Relaxed structures: Ag2GeSeTe2

In Ag2GeSeTe2, one Te atom in 12 was replaced by Br, Sb or Bi. All runs used one cell of 36 atoms, in which the atoms and the lattice relaxed.

Ag2GeSeTe2 (Cm), relaxed in r2SCAN:
{"group": "Cm", "cell": {"a": 7.535, "b": 13.257, "c": 7.066, "beta": 90.0}, "sites": [["Ag", "4b", 0.1651, 0.1525, 0.9997], ["Ag", "4b", 0.3348, 0.3474, 0.4995], ["Ge", "2a", 0.1493, 0.5, 0.9902], ["Ge", "2a", 0.3509, 0, 0.4903], ["Se", "2a", 0.1487, 0.5, 0.351], ["Se", "2a", 0.3515, 0, 0.8512], ["Te", "4b", 0.1883, 0.1606, 0.3897], ["Te", "4b", 0.3116, 0.3394, 0.8896]]}

Ag2GeSeTe2 (Cm), relaxed in PBEsol:
{"group": "Cm", "cell": {"a": 7.426, "b": 13.085, "c": 7.02, "beta": 90.03}, "sites": [["Ag", "4b", 0.1706, 0.1542, 0.0004], ["Ag", "4b", 0.3292, 0.3457, 0.5005], ["Ge", "2a", 0.1511, 0.5, 0.0079], ["Ge", "2a", 0.3491, 0, 0.5078], ["Se", "2a", 0.1538, 0.5, 0.6454], ["Se", "2a", 0.3466, 0, 0.1452], ["Te", "4b", 0.1819, 0.1622, 0.6131], ["Te", "4b", 0.3181, 0.3378, 0.1131]]}

Ag2GeSeTe2 (Cm), relaxed in r2SCAN+D3(BJ):
{"group": "Cm", "cell": {"a": 7.481, "b": 13.159, "c": 7.023, "beta": 90.02}, "sites": [["Ag", "4b", 0.1646, 0.1517, 0.5003], ["Ag", "4b", 0.3355, 0.3483, 0], ["Ge", "2a", 0.1491, 0.5, 0.5096], ["Ge", "2a", 0.3507, 0, 0.0099], ["Se", "2a", 0.1493, 0.5, 0.149], ["Se", "2a", 0.3506, 0, 0.6495], ["Te", "4b", 0.1888, 0.1614, 0.1105], ["Te", "4b", 0.3113, 0.3386, 0.6103]]}

Br substituting for Te in Ag2GeSeTe2 (Cm), 1 in 12, relaxed in r2SCAN:
36
Lattice="-0.0247 -7.3463 -7.029 -6.5355 3.8938 -7.2826 6.4888 3.894 -7.2374" pbc="T T T"
Te -2.309 -1.115 -17.322
Te 2.184 -1.131 -17.234
Se 0.024 2.993 -16.876
Ag -2.355 -0.97 -14.591
Ag 1.96 -1.003 -14.51
Ge -0.064 2.887 -14.342
Te -2.255 1.677 -13.741
Se -0.204 -2.192 -13.637
Te 2.078 1.645 -13.646
Se -0.046 5.111 -13.369
Te -4.47 -2.159 -13.268
Te 4.201 -2.117 -13.27
Ag -2.083 1.352 -11.021
Ge 0.111 -2.638 -10.879
Ag 2.042 1.675 -10.907
Ge -0.031 5.114 -10.798
Ag -4.322 -2.293 -10.506
Ag 4.575 -2.318 -10.548
Te -4.399 2.606 -10.012
Te -1.878 -1.146 -9.922
Br 2.008 -1.047 -9.931
Te 4.432 2.668 -9.922
Se -0.11 2.832 -9.869
Se 0.115 -4.56 -9.149
Ag -4.519 2.609 -7.263
Ge -0.098 2.909 -7.339
Ag -1.909 -1.06 -7.176
Ag 4.507 2.634 -7.167
Ag 1.778 -1.066 -7.031
Ge -0.093 -4.933 -6.775
Te 1.968 1.617 -6.465
Te -2.084 1.579 -6.339
Se -0.087 -2.627 -5.894
Ag 1.601 1.247 -3.756
Ag -1.515 1.382 -3.63
Ge 0.015 -2.551 -3.387

Br substituting for Te in Ag2GeSeTe2 (Cm), 1 in 12, relaxed in PBEsol:
36
Lattice="-0.0367 -7.2225 -6.9603 -6.4542 3.8322 -7.2272 6.3944 3.8392 -7.1665" pbc="T T T"
Te -2.355 -1.08 -17.197
Te 2.194 -1.042 -17.032
Se -0.007 2.911 -16.757
Ag -2.354 -0.944 -14.515
Ag 1.904 -0.989 -14.35
Ge -0.063 2.834 -14.223
Te -2.252 1.62 -13.584
Se -0.251 -2.112 -13.507
Te 2.089 1.608 -13.5
Se -0.06 5.075 -13.272
Te -4.385 -2.147 -13.157
Te 4.076 -2.116 -13.107
Ag -2.052 1.393 -10.897
Ge 0.101 -2.595 -10.847
Ag 2.02 1.661 -10.797
Ge -0.016 5.082 -10.707
Ag -4.273 -2.208 -10.438
Ag 4.424 -2.24 -10.411
Te -4.324 2.601 -9.901
Te -1.866 -1.09 -9.844
Br 1.975 -0.983 -9.825
Te 4.344 2.68 -9.813
Se -0.098 2.784 -9.798
Se 0.101 -4.463 -9.073
Ge -0.096 2.842 -7.273
Ag -4.454 2.53 -7.191
Ag -1.879 -1.07 -7.132
Ag 4.418 2.569 -7.1
Ag 1.767 -1.096 -7.005
Ge -0.118 -4.894 -6.705
Te 1.958 1.536 -6.374
Te -2.078 1.511 -6.256
Se -0.09 -2.566 -5.879
Ag 1.531 1.237 -3.711
Ag -1.508 1.405 -3.589
Ge 0.015 -2.501 -3.369

Br substituting for Te in Ag2GeSeTe2 (Cm), 1 in 12, relaxed in r2SCAN+D3(BJ):
36
Lattice="-0.0306 -7.2749 -6.961 -6.4614 3.8863 -7.2497 6.4109 3.8913 -7.1983" pbc="T T T"
Te -2.318 -1.051 -17.186
Te 2.178 -1.108 -17.096
Se 0.037 3.018 -16.765
Ag -2.382 -0.86 -14.468
Ag 1.912 -0.915 -14.392
Ge -0.077 2.908 -14.254
Te -2.311 1.783 -13.688
Te 2.09 1.719 -13.58
Se -0.239 -2.096 -13.524
Se -0.045 5.121 -13.285
Te 4.104 -2.085 -13.153
Te -4.416 -2.134 -13.133
Ag -2.059 1.328 -11.016
Ge 0.153 -2.628 -10.851
Ag 1.994 1.706 -10.858
Ge -0.041 5.115 -10.73
Ag -4.254 -2.287 -10.384
Ag 4.518 -2.268 -10.447
Te -4.321 2.613 -9.957
Te -1.815 -1.128 -9.878
Br 2.005 -0.973 -9.891
Te 4.367 2.703 -9.86
Se -0.144 2.839 -9.813
Se 0.156 -4.501 -9.037
Ge -0.105 2.935 -7.302
Ag -1.769 -1.006 -7.153
Ag -4.476 2.602 -7.234
Ag 1.576 -1.03 -7.065
Ag 4.468 2.627 -7.126
Ge -0.109 -4.94 -6.7
Te 1.942 1.614 -6.455
Te -2.061 1.593 -6.284
Se -0.112 -2.644 -5.819
Ag 1.584 1.227 -3.761
Ag -1.441 1.395 -3.602
Ge 0.015 -2.525 -3.336

Br substituting for Te in Ag2GeSeTe2 (Cm), 1 in 12, relaxed in HSE06 (doubtful: this method may have relaxed the cell to another structure than the given one):
36
Lattice="0.0169 -7.5209 -7.0772 -6.6392 3.852 -7.1532 6.6121 3.8152 -7.1468" pbc="T T T"
Te 2.207 -1.389 -17.156
Te -2.188 -1.369 -17.135
Se 0.085 2.842 -16.689
Ag -2.172 -1.284 -14.368
Ag 2.043 -1.201 -14.423
Ge -0.042 2.713 -14.167
Te -2.188 1.435 -13.621
Se -0.021 -2.531 -13.46
Te 2.074 1.438 -13.493
Te -4.532 -2.322 -13.282
Te 4.425 -2.269 -13.314
Se -0.047 4.944 -13.195
Ag -2.166 1.315 -10.857
Ge -0.129 -2.657 -10.704
Ag 5 -2.618 -10.658
Ag 2.086 1.539 -10.744
Ge -0.014 4.984 -10.658
Ag -4.432 -2.447 -10.497
Br 1.884 -1.352 -9.968
Te -4.516 2.525 -9.889
Te 4.544 2.459 -9.853
Te -2.068 -1.215 -9.74
Se -0.086 2.718 -9.744
Se 0.117 -4.737 -9.333
Ge -0.061 2.761 -7.215
Ag -4.623 2.562 -7.117
Ag 4.601 2.609 -7.078
Ag -2.045 -1.159 -6.957
Ag 2.028 -1.166 -7
Ge -0.008 -4.957 -6.864
Te 2.047 1.524 -6.447
Te -2.116 1.542 -6.292
Se -0.002 -2.676 -5.941
Ag 1.804 1.264 -3.7
Ag -1.701 1.298 -3.548
Ge 0.036 -2.6 -3.428

Sb substituting for Te in Ag2GeSeTe2 (Cm), 1 in 12, relaxed in r2SCAN:
36
Lattice="-0.0214 -7.5116 -7.0956 -6.5812 3.7445 -7.1037 6.6048 3.7833 -7.1049" pbc="T T T"
Te -2.179 -1.375 -16.982
Te 2.105 -1.389 -16.968
Se 0.032 2.658 -16.69
Ag -1.954 -1.258 -14.239
Ag 1.966 -1.274 -14.217
Ge 0.007 2.632 -14.129
Te -4.455 -2.351 -13.434
Te 4.459 -2.323 -13.391
Te -2.117 1.395 -13.418
Te 2.137 1.391 -13.43
Se -0.006 -2.677 -13.131
Se 0.018 4.865 -13.132
Ag -4.592 -2.532 -10.693
Ag -2.018 1.258 -10.662
Ag 2.047 1.273 -10.687
Ag 4.567 -2.466 -10.644
Ge -0.008 4.899 -10.575
Ge 0.095 -2.543 -10.504
Te -2.127 -1.403 -9.901
Te -4.482 2.343 -9.853
Sb 2.242 -1.3 -9.809
Te 4.486 2.393 -9.828
Se -0.049 -4.822 -9.557
Se 0.012 2.641 -9.612
Ag -2.012 -1.254 -7.158
Ag 1.97 -1.26 -7.145
Ag -4.585 2.497 -7.095
Ag 4.568 2.527 -7.072
Ge -0.014 -4.888 -7.038
Ge 0.005 2.633 -7.046
Te -2.114 1.386 -6.319
Te 2.121 1.387 -6.29
Se -0.014 -2.649 -6.034
Ag -1.993 1.255 -3.573
Ge -0.015 -2.64 -3.483
Ag 1.937 1.251 -3.536

Sb substituting for Te in Ag2GeSeTe2 (Cm), 1 in 12, relaxed in PBEsol:
36
Lattice="-0.0262 -7.4055 -7.0444 -6.504 3.6886 -7.054 6.5234 3.7306 -7.0497" pbc="T T T"
Te -2.192 -1.301 -16.839
Te 2.092 -1.333 -16.816
Se 0.051 2.596 -16.588
Ag -1.966 -1.276 -14.137
Ag 1.941 -1.287 -14.108
Ge 0.002 2.578 -14.031
Te -4.395 -2.366 -13.336
Te 4.37 -2.318 -13.266
Te -2.117 1.326 -13.293
Te 2.125 1.324 -13.294
Se -0.024 -2.616 -13.052
Se 0.007 4.825 -13.047
Ag -4.522 -2.478 -10.633
Ag 4.547 -2.389 -10.566
Ag -2.028 1.27 -10.576
Ag 2.038 1.308 -10.589
Ge -0.018 4.847 -10.499
Ge 0.097 -2.49 -10.45
Te -2.129 -1.353 -9.816
Te -4.417 2.355 -9.763
Sb 2.246 -1.245 -9.726
Te 4.413 2.402 -9.724
Se -0.003 2.564 -9.564
Se -0.06 -4.786 -9.529
Ag -2.024 -1.285 -7.109
Ag 1.983 -1.277 -7.082
Ge -0.024 -4.829 -7.013
Ag -4.524 2.414 -7.044
Ag 4.502 2.472 -7.007
Ge -0.004 2.569 -7.009
Te -2.12 1.313 -6.259
Te 2.119 1.328 -6.23
Se -0.012 -2.573 -6.038
Ag -1.996 1.265 -3.552
Ge -0.017 -2.586 -3.486
Ag 1.937 1.27 -3.516

Sb substituting for Te in Ag2GeSeTe2 (Cm), 1 in 12, relaxed in r2SCAN+D3(BJ):
36
Lattice="-0.0235 -7.4605 -7.0521 -6.5262 3.7199 -7.0632 6.5526 3.7629 -7.0649" pbc="T T T"
Te -2.175 -1.361 -16.885
Te 2.102 -1.384 -16.867
Se 0.04 2.641 -16.591
Ag -1.919 -1.238 -14.162
Ag 1.93 -1.258 -14.135
Ge 0.005 2.616 -14.047
Te -4.405 -2.327 -13.356
Te 2.132 1.387 -13.357
Te 4.409 -2.304 -13.314
Te -2.114 1.391 -13.34
Se 0.02 4.838 -13.052
Se -0.009 -2.657 -13.044
Ag -4.565 -2.531 -10.635
Ag 4.55 -2.449 -10.586
Ag -1.987 1.248 -10.605
Ag 2.024 1.274 -10.634
Ge -0.008 4.871 -10.512
Ge 0.105 -2.513 -10.437
Te -2.119 -1.393 -9.851
Sb 2.242 -1.279 -9.751
Te -4.434 2.325 -9.793
Te 4.443 2.387 -9.767
Se 0.012 2.622 -9.554
Se -0.048 -4.782 -9.494
Ag 1.93 -1.251 -7.104
Ag -1.988 -1.235 -7.128
Ag -4.564 2.489 -7.054
Ge -0.018 -4.857 -6.992
Ag 4.539 2.513 -7.028
Ge 0.006 2.615 -7.006
Te -2.109 1.381 -6.283
Te 2.112 1.375 -6.249
Se -0.025 -2.628 -5.992
Ag -1.95 1.246 -3.557
Ge -0.017 -2.622 -3.46
Ag 1.905 1.235 -3.514

Sb substituting for Te in Ag2GeSeTe2 (Cm), 1 in 12, relaxed in HSE06:
36
Lattice="-0.017 -7.56 -7.0589 -6.6241 3.7626 -7.0564 6.6517 3.7986 -7.0628" pbc="T T T"
Te -2.164 -1.399 -16.909
Te 2.114 -1.428 -16.878
Se 0.042 2.684 -16.572
Ag -1.994 -1.269 -14.148
Ag 1.988 -1.296 -14.112
Ge 0.01 2.631 -14.034
Te -4.5 -2.366 -13.352
Te -2.128 1.414 -13.374
Te 2.141 1.395 -13.367
Te 4.515 -2.345 -13.344
Se -0.017 -2.709 -13.057
Se 0.03 4.863 -13.045
Ag -4.609 -2.56 -10.6
Ag 4.629 -2.489 -10.591
Ag -2.025 1.239 -10.608
Ag 2.067 1.286 -10.614
Ge -0.003 4.92 -10.504
Ge 0.099 -2.568 -10.449
Te -2.114 -1.433 -9.848
Sb 2.259 -1.34 -9.78
Te -4.515 2.34 -9.815
Te 4.533 2.381 -9.781
Se -0.032 -4.842 -9.498
Se 0.006 2.668 -9.537
Ag 1.955 -1.255 -7.11
Ag -2.023 -1.249 -7.096
Ag -4.607 2.518 -7.05
Ge -0.009 -4.925 -6.994
Ag 4.602 2.526 -7.015
Ge 0.004 2.647 -6.995
Te -2.113 1.409 -6.287
Te 2.117 1.407 -6.27
Se -0.017 -2.692 -5.983
Ge -0.01 -2.65 -3.454
Ag -2.007 1.255 -3.528
Ag 1.962 1.253 -3.505

Bi substituting for Te in Ag2GeSeTe2 (Cm), 1 in 12, relaxed in r2SCAN:
36
Lattice="-0.0203 -7.5231 -7.0985 -6.6003 3.7627 -7.1187 6.6069 3.7903 -7.1101" pbc="T T T"
Te -2.208 -1.367 -16.993
Te 2.079 -1.397 -16.973
Se 0.059 2.704 -16.695
Ag -1.983 -1.264 -14.245
Ag 1.919 -1.29 -14.222
Ge -0.007 2.647 -14.128
Te -4.49 -2.349 -13.455
Te 4.444 -2.306 -13.412
Te -2.126 1.393 -13.426
Te 2.11 1.378 -13.435
Se -0.042 -2.692 -13.138
Se 0.01 4.88 -13.132
Ag -4.625 -2.557 -10.718
Ag 4.764 -2.536 -10.7
Ag -2.07 1.238 -10.66
Ag 2.054 1.446 -10.699
Ge -0.04 4.91 -10.579
Ge 0.091 -2.535 -10.506
Te -2.153 -1.423 -9.918
Te -4.507 2.388 -9.882
Bi 2.348 -1.249 -9.849
Te 4.514 2.41 -9.799
Se -0.07 -4.826 -9.575
Se -0.039 2.646 -9.623
Ag -2.052 -1.27 -7.173
Ge -0.02 -4.893 -7.063
Ag 1.991 -1.277 -7.093
Ag -4.595 2.505 -7.118
Ge -0.019 2.635 -7.054
Ag 4.585 2.544 -7.035
Te -2.134 1.374 -6.334
Te 2.113 1.397 -6.321
Se -0.025 -2.647 -6.066
Ag -2.024 1.256 -3.586
Ag 1.919 1.277 -3.566
Ge -0.006 -2.635 -3.505

Bi substituting for Te in Ag2GeSeTe2 (Cm), 1 in 12, relaxed in PBEsol:
36
Lattice="-0.025 -7.4135 -7.0416 -6.5163 3.7156 -7.0743 6.5176 3.7454 -7.0595" pbc="T T T"
Te -2.232 -1.271 -16.856
Te 2.058 -1.322 -16.802
Se 0.097 2.678 -16.579
Ag -1.988 -1.268 -14.153
Ag 1.907 -1.285 -14.089
Ge -0.006 2.607 -14.024
Te -4.422 -2.353 -13.367
Te 4.358 -2.29 -13.27
Te -2.117 1.333 -13.298
Te 2.111 1.334 -13.295
Se -0.061 -2.62 -13.057
Se 0.007 4.855 -13.043
Ag -4.575 -2.51 -10.671
Ag 4.759 -2.447 -10.605
Ag -2.082 1.26 -10.574
Ag 2.037 1.495 -10.604
Ge 0.082 -2.477 -10.455
Ge -0.056 4.874 -10.499
Te -2.17 -1.368 -9.852
Bi 2.349 -1.188 -9.789
Te -4.445 2.416 -9.799
Te 4.434 2.424 -9.684
Se -0.106 -4.783 -9.551
Se -0.061 2.582 -9.571
Ag -2.046 -1.297 -7.144
Ag 2.016 -1.282 -7.053
Ag -4.529 2.428 -7.074
Ge -0.029 -4.83 -7.043
Ag 4.519 2.495 -6.962
Ge -0.023 2.575 -7.018
Te -2.136 1.302 -6.281
Te 2.115 1.341 -6.26
Se -0.012 -2.564 -6.092
Ag -2.047 1.253 -3.572
Ge -0.013 -2.578 -3.521
Ag 1.899 1.301 -3.546

Bi substituting for Te in Ag2GeSeTe2 (Cm), 1 in 12, relaxed in r2SCAN+D3(BJ):
36
Lattice="-0.0169 -7.4754 -7.0579 -6.5373 3.7413 -7.0776 6.5479 3.7674 -7.0736" pbc="T T T"
Te -2.2 -1.36 -16.898
Te 2.077 -1.395 -16.869
Se 0.075 2.691 -16.596
Ag -1.929 -1.244 -14.173
Ag 1.886 -1.277 -14.138
Ge -0.005 2.631 -14.046
Te -4.426 -2.323 -13.38
Te -2.121 1.39 -13.356
Te 2.108 1.371 -13.364
Te 4.394 -2.296 -13.34
Se 0.021 4.851 -13.051
Se -0.039 -2.679 -13.048
Ag -4.601 -2.562 -10.665
Ag 4.762 -2.536 -10.649
Ag -2.041 1.229 -10.61
Ag 2.034 1.452 -10.647
Ge -0.041 4.878 -10.514
Ge 0.109 -2.498 -10.432
Te -2.144 -1.413 -9.876
Bi 2.365 -1.228 -9.809
Te -4.453 2.379 -9.823
Te 4.471 2.402 -9.735
Se -0.041 2.625 -9.565
Se -0.074 -4.781 -9.512
Ag -2.02 -1.252 -7.152
Ag 1.945 -1.268 -7.082
Ag -4.565 2.503 -7.077
Ge -0.02 -4.865 -7.019
Ag 4.554 2.522 -6.987
Ge -0.015 2.616 -7.013
Te -2.126 1.365 -6.299
Te 2.103 1.378 -6.279
Se -0.034 -2.628 -6.029
Ag -1.985 1.246 -3.571
Ge -0.005 -2.617 -3.487
Ag 1.868 1.266 -3.546

Bi substituting for Te in Ag2GeSeTe2 (Cm), 1 in 12, relaxed in HSE06:
36
Lattice="-0.0203 -7.564 -7.0566 -6.6414 3.7835 -7.077 6.6535 3.8143 -7.0719" pbc="T T T"
Te -2.197 -1.379 -16.929
Te 2.087 -1.42 -16.881
Se 0.072 2.737 -16.585
Ag -2.018 -1.262 -14.163
Ag 1.946 -1.296 -14.111
Ge -0.002 2.659 -14.042
Te -4.531 -2.352 -13.372
Te 4.496 -2.322 -13.351
Te -2.139 1.431 -13.403
Te 2.122 1.407 -13.392
Se -0.052 -2.709 -13.068
Se 0.021 4.89 -13.059
Ag 2.063 1.47 -10.651
Ag -4.622 -2.58 -10.622
Ag 4.82 -2.545 -10.631
Ag -2.068 1.227 -10.632
Ge -0.031 4.94 -10.517
Ge 0.096 -2.549 -10.439
Te -2.137 -1.437 -9.86
Te -4.535 2.383 -9.851
Bi 2.351 -1.272 -9.815
Te 4.55 2.404 -9.757
Se -0.042 2.684 -9.556
Se -0.058 -4.835 -9.503
Ag 1.944 -1.275 -7.063
Ag -2.05 -1.241 -7.109
Ag -4.615 2.532 -7.08
Ge -0.021 -4.932 -7.006
Ag 4.603 2.543 -6.983
Ge -0.02 2.661 -7.01
Te -2.133 1.414 -6.297
Te 2.1 1.417 -6.305
Se -0.041 -2.694 -5.995
Ge -0.006 -2.645 -3.464
Ag -2.032 1.255 -3.535
Ag 1.937 1.275 -3.537
